Relaxed structures: ScGe3

Films of ScGe3 with (001) faces were cut to different thicknesses. Each has the bulk's composition, and bare surfaces. The in-plane lattice was held at the bulk's, and all atoms relaxed.

The (001) surface of ScGe3 (Cmcm), 3.8 Å film, relaxed in r2SCAN:
8
Lattice="10.1431 0.0285 0 -0.7518 3.8038 0 0 0 14.9089" pbc="T T F"
Ge 9.09 1.797 6.387
Sc 1.299 0.257 6.506
Ge 5.365 3.037 6.52
Ge 2.775 2.525 6.953
Ge 6.616 1.308 7.956
Ge 4.026 0.796 8.389
Sc 8.092 3.576 8.403
Ge 0.301 2.036 8.522

The (001) surface of ScGe3 (Cmcm), 3.8 Å film, relaxed in PBEsol:
8
Lattice="9.9461 -0.0001 0 -0.7479 3.7839 0 0 0 14.9089" pbc="T T F"
Sc 1.198 0.237 6.422
Ge 8.807 1.741 6.429
Ge 5.314 3.016 6.554
Ge 2.666 2.493 6.87
Ge 6.532 1.291 8.039
Ge 3.884 0.768 8.355
Ge 0.391 2.043 8.48
Sc 8 3.547 8.486

The (001) surface of ScGe3 (Cmcm), 5.7 Å film, relaxed in r2SCAN:
12
Lattice="10.1431 0.0285 0 -0.7518 3.8038 0 0 0 16.8178" pbc="T T F"
Ge 9.26 1.83 6.363
Sc 1.515 0.299 6.478
Ge 3.162 2.601 6.47
Ge 5.592 3.081 6.653
Ge 3.601 0.712 8.409
Ge 6.099 1.205 8.409
Ge 0.405 2.056 8.409
Sc 7.877 3.533 8.409
Ge 5.592 3.081 10.164
Sc 1.515 0.299 10.339
Ge 3.162 2.601 10.347
Ge 9.26 1.83 10.455

The (001) surface of ScGe3 (Cmcm), 5.7 Å film, relaxed in PBEsol:
12
Lattice="9.9461 -0.0001 0 -0.7479 3.7839 0 0 0 16.8178" pbc="T T F"
Ge 9.017 1.782 6.395
Sc 1.448 0.286 6.478
Ge 3.077 2.574 6.478
Ge 5.522 3.057 6.665
Ge 3.511 0.694 8.409
Ge 6.023 1.19 8.409
Ge 0.458 2.056 8.409
Sc 7.748 3.497 8.409
Ge 5.522 3.057 10.153
Sc 1.448 0.286 10.34
Ge 3.077 2.574 10.34
Ge 9.017 1.782 10.423

The (001) surface of ScGe3 (Cmcm), 7.6 Å film, relaxed in r2SCAN:
16
Lattice="10.1431 0.0285 0 -0.7518 3.8038 0 0 0 18.7267" pbc="T T F"
Ge 9.166 1.812 6.406
Ge 2.982 2.566 6.397
Sc 1.374 0.271 6.485
Ge 5.413 3.046 6.516
Ge 6.152 1.216 8.106
Ge 3.668 0.725 8.171
Sc 7.776 3.513 8.343
Ge 0.428 2.061 8.417
Ge 8.963 1.771 10.309
Sc 1.615 0.319 10.383
Ge 3.239 2.616 10.621
Ge 5.723 3.107 10.556
Ge 3.979 0.786 12.211
Sc 8.018 3.561 12.242
Ge 6.409 1.267 12.33
Ge 0.225 2.021 12.32

The (001) surface of ScGe3 (Cmcm), 7.6 Å film, relaxed in PBEsol:
16
Lattice="9.9461 -0.0001 0 -0.7479 3.7839 0 0 0 18.7267" pbc="T T F"
Ge 8.975 1.774 6.398
Ge 2.991 2.557 6.423
Sc 1.387 0.274 6.499
Ge 5.436 3.04 6.592
Ge 3.582 0.708 8.24
Ge 6.055 1.197 8.274
Sc 7.687 3.485 8.338
Ge 0.459 2.056 8.419
Ge 8.74 1.727 10.308
Sc 1.511 0.299 10.389
Ge 3.143 2.587 10.453
Ge 5.616 3.076 10.487
Ge 3.762 0.744 12.135
Sc 7.811 3.51 12.228
Ge 6.207 1.227 12.304
Ge 0.224 2.01 12.329

The (001) surface of ScGe3 (Cmcm), 9.5 Å film, relaxed in r2SCAN:
20
Lattice="10.1431 0.0285 0 -0.7518 3.8038 0 0 0 20.6356" pbc="T T F"
Ge 9.257 1.83 6.353
Sc 1.494 0.295 6.54
Ge 3.16 2.601 6.451
Ge 5.626 3.088 6.559
Ge 3.669 0.725 8.297
Ge 6.137 1.213 8.311
Sc 7.824 3.522 8.302
Ge 0.387 2.053 8.44
Sc 1.574 0.311 10.318
Ge 8.894 1.758 10.318
Ge 3.278 2.624 10.318
Ge 5.756 3.114 10.318
Ge 0.387 2.053 12.196
Ge 3.669 0.725 12.339
Ge 6.137 1.213 12.325
Sc 7.824 3.522 12.333
Sc 1.494 0.295 14.095
Ge 5.626 3.088 14.077
Ge 3.16 2.601 14.185
Ge 9.257 1.83 14.283

The (001) surface of ScGe3 (Cmcm), 9.5 Å film, relaxed in PBEsol:
20
Lattice="9.9461 -0.0001 0 -0.7479 3.7839 0 0 0 20.6356" pbc="T T F"
Ge 9.012 1.781 6.372
Sc 1.437 0.284 6.527
Ge 3.085 2.576 6.463
Ge 5.577 3.068 6.571
Ge 3.555 0.703 8.317
Ge 6.033 1.192 8.339
Sc 7.695 3.487 8.337
Ge 0.422 2.049 8.428
Sc 1.501 0.297 10.318
Ge 8.694 1.718 10.318
Ge 3.175 2.593 10.318
Ge 5.658 3.084 10.318
Ge 0.422 2.049 12.208
Ge 3.555 0.703 12.319
Ge 6.033 1.192 12.296
Sc 7.695 3.487 12.299
Sc 1.437 0.284 14.108
Ge 5.577 3.068 14.064
Ge 3.085 2.576 14.172
Ge 9.012 1.781 14.264
